Relaxed structures: TaNb4Ga3

One point defect at a time was put into TaNb4Ga3: Nb vacancy; Ta vacancy. The perfect cell has 32 atoms. Its lattice was held, and the atoms relaxed.

TaNb4Ga3 (C2/c), relaxed in r2SCAN:
{"group": "C2/c", "cell": {"a": 11.468, "b": 10.27, "c": 5.103, "beta": 116.42}, "sites": [["Ga", "4e", 0, 0.0001, 0.25], ["Ga", "8f", 0.1646, 0.3354, 0.1647], ["Nb", "8f", 0.0763, 0.2218, 0.5764], ["Nb", "8f", 0.2218, 0.0763, 0.2216], ["Ta", "4e", 0, 0.5, 0.75]]}

TaNb4Ga3 (C2/c), relaxed in PBEsol:
{"group": "C2/c", "cell": {"a": 11.39, "b": 10.202, "c": 5.063, "beta": 116.39}, "sites": [["Ga", "4e", 0, 0, 0.75], ["Ga", "8f", 0.165, 0.335, 0.165], ["Nb", "8f", 0.0764, 0.2219, 0.5763], ["Nb", "8f", 0.2219, 0.0764, 0.222], ["Ta", "4e", 0, 0.5, 0.75]]}

A neutral Nb vacancy in TaNb4Ga3 (C2/c), 32-atom cell, relaxed in r2SCAN:
31
Lattice="-5.1348 5.1348 2.5516 5.1348 5.1348 2.5516 0 0 -10.2064" pbc="T T T"
Ga 0.013 0.049 -8.916
Ga -1.661 3.424 -7.662
Nb 2.809 4.308 -7.643
Ga 0.054 0.074 -6.42
Ta -0.011 5.163 -6.37
Nb -0.767 2.319 -5.105
Ga 1.703 3.429 -5.067
Nb -2.844 4.278 -5.131
Nb 2.81 5.877 -5.112
Ga -1.753 6.801 -5.096
Nb 0.78 7.964 -5.114
Ta 0 5.131 -3.84
Nb 2.887 4.336 -2.569
Nb -0.768 8.028 -2.56
Nb 0.742 2.274 -2.54
Ga -1.714 3.451 -2.538
Nb -2.824 5.924 -2.534
Ga 1.701 6.791 -2.549
Ga -5.127 5.126 -1.289
Ta -0.005 5.139 -1.271
Nb -0.754 2.331 0.034
Ga 1.715 3.463 -0.039
Nb -2.887 4.348 0.024
Nb 2.884 5.928 -0.008
Ga -1.711 6.819 -0.005
Nb 0.772 7.974 -0.004
Ga 5.102 5.127 1.309
Ta -0.02 5.151 1.277
Nb -2.851 5.933 2.538
Ga 1.719 6.814 2.537
Nb -0.781 7.99 2.564

A neutral Nb vacancy in TaNb4Ga3 (C2/c), 32-atom cell, relaxed in PBEsol:
31
Lattice="-5.1012 5.1012 2.5315 5.1012 5.1012 2.5315 0 0 -10.1259" pbc="T T T"
Ga 0.016 0.056 -8.844
Ga -1.642 3.387 -7.6
Nb 2.796 4.289 -7.585
Ga 0.056 0.086 -6.37
Ta -0.017 5.142 -6.321
Nb -2.824 4.244 -5.089
Nb 2.785 5.839 -5.072
Ga -1.772 6.763 -5.052
Nb 0.773 7.914 -5.067
Nb -0.77 2.298 -5.048
Ga 1.687 3.402 -5.041
Ta -0.008 5.099 -3.809
Nb 2.87 4.31 -2.553
Nb 0.742 2.258 -2.52
Ga -1.705 3.421 -2.515
Nb -2.802 5.883 -2.507
Ga 1.688 6.748 -2.53
Nb -0.766 7.982 -2.537
Ta -0.002 5.1 -1.261
Nb -0.75 2.307 0.019
Ga 1.71 3.432 -0.033
Nb -2.858 4.32 0.025
Nb 2.868 5.891 -0.01
Ga -1.701 6.781 -0.004
Nb 0.769 7.923 -0.011
Ta -0.016 5.12 1.267
Ga 5.074 5.09 1.295
Ga 0.011 10.188 1.254
Nb -2.826 5.886 2.515
Ga 1.711 6.779 2.515
Nb -0.775 7.933 2.544

A neutral Ta vacancy in TaNb4Ga3 (C2/c), 32-atom cell, relaxed in r2SCAN:
{"group": "C2", "cell": {"a": 11.468, "b": 10.27, "c": 10.206, "beta": 116.42}, "sites": [["Ga", "2a", 0, 0.0026, 0], ["Ga", "2b", 0, 0.999, 0.5], ["Ga", "4c", 0.0017, 0.9996, 0.7509], ["Ga", "4c", 0.1598, 0.6609, 0.2094], ["Ga", "4c", 0.1615, 0.3391, 0.9525], ["Ga", "4c", 0.1628, 0.3362, 0.462], ["Ga", "4c", 0.1647, 0.6639, 0.7031], ["Nb", "4c", 0.0767, 0.7787, 0.413], ["Nb", "4c", 0.0767, 0.2236, 0.1639], ["Nb", "4c", 0.0788, 0.7778, 0.9168], ["Nb", "4c", 0.0791, 0.2202, 0.6642], ["Nb", "4c", 0.2187, 0.9215, 0.2342], ["Nb", "4c", 0.2208, 0.0765, 0.4849], ["Nb", "4c", 0.2237, 0.0786, 0.9851], ["Nb", "4c", 0.2244, 0.9229, 0.7369], ["Ta", "2a", 0, 0.5, 0], ["Ta", "4c", 0.0008, 0.4999, 0.7309]]}

A neutral Ta vacancy in TaNb4Ga3 (C2/c), 32-atom cell, relaxed in PBEsol:
{"group": "C2", "cell": {"a": 11.39, "b": 10.202, "c": 10.126, "beta": 116.39}, "sites": [["Ga", "2a", 0, 0.0026, 0], ["Ga", "2b", 0, 0.999, 0.5], ["Ga", "4c", 0.0021, 0.9997, 0.7512], ["Ga", "4c", 0.1604, 0.6613, 0.2095], ["Ga", "4c", 0.1621, 0.3381, 0.9532], ["Ga", "4c", 0.1626, 0.3368, 0.4628], ["Ga", "4c", 0.1644, 0.6637, 0.702], ["Nb", "4c", 0.0771, 0.2237, 0.1647], ["Nb", "4c", 0.0773, 0.7792, 0.4129], ["Nb", "4c", 0.0787, 0.7775, 0.9162], ["Nb", "4c", 0.0794, 0.22, 0.6644], ["Nb", "4c", 0.2186, 0.9212, 0.2341], ["Nb", "4c", 0.2202, 0.0773, 0.4848], ["Nb", "4c", 0.2242, 0.0785, 0.9861], ["Nb", "4c", 0.2244, 0.9225, 0.7364], ["Ta", "2a", 0, 0.4999, 0], ["Ta", "4c", 0.0011, 0.4997, 0.7319]]}
